Orthorhombic Fe4Co2AgAu from first principles

This crystal was derived from Fe2CoAg (Pmmm; itself made from NiFe by substitution) by making a 1 + 1 superlattice of Ag and Au (001) planes (on the ordered crystal's own axes).

The geometry is from PBE (VASP, 450 eV cutoff) under symmetry constraints. Single-point runs followed with r2SCAN (GPAW). Values from the machine-learned potential PET-OMat-S follow a separate relaxation.

Computing times, on virtual CPUs of a shared server
Method | k-points | One run
PBE (VASP) | 13×10×3 | not given
r2SCAN (GPAW) | 13×10×3 | 11 min on 8 CPUs
PET-OMat-S | n/a | under 1 s on 1 CPU
One run is the wall time to compute the 8-atom cell from scratch, at fixed geometry with those k-points, plus any analysis of its bands, orbitals and charges, which differs between methods.

The density of states is a broadened average over interpolated bands, and can be 20% or more from the value at the Fermi level itself. Bulk Fe4Co2AgAu (1 + 1 superlattice) was computed with parallel spins. At its relaxed geometry under PBE, the lower of two antiparallel starts ends within 15 meV per magnetic atom, so the true order is left open. The k-mesh alone can make changes of about 3% in the density of states, so its trend here is hardly resolved.

Property | PBE | PET-OMat-S | r2SCAN
Formation energy (eV/atom) | 0.158 | 0.153 | n/a
Spin moment per atom (μB) | 1.76 | n/a | 1.92
Volume per atom (Å³) | 13.27 | 13.25 | n/a
Bulk modulus (GPa) | n/a | 115 | n/a
Density of states within 0.4 eV of E_F (states/eV per atom) | 0.82 | n/a | 0.64

It has no band gap in PBE, and the states at the Fermi level are mainly Fe d and Co d.

At 0 K, PET-OMat-S finds no imaginary vibration in a supercell of 32 atoms. In PBE it is unstable against its elements.

Orthorhombic, Pmmm (No. 47), with a = 2.752 Å, b = 3.475 Å, c = 11.102 Å
Fe 2q (0, 0, 0.3539), 2q (0, 0, 0.1434)
Co 2t (1/2, 1/2, 0.2500)
Au 1f (1/2, 1/2, 0)
Ag 1h (1/2, 1/2, 1/2)